Relaxed structures: WSTe

In a sheet of WSTe, every W atom was replaced by Nb or Mo. Each began in the structure of WSTe, and the atoms and the in-plane lattice relaxed within its symmetry.

A sheet of NbSTe, relaxed in PBE (Quantum ESPRESSO):
3
Lattice="3.5335 0 0 -1.7668 3.0601 0 0 0 16.4355" pbc="T T F"
S 0 2.04 6.556
Nb 1.767 1.02 7.957
Te 0 2.04 9.919
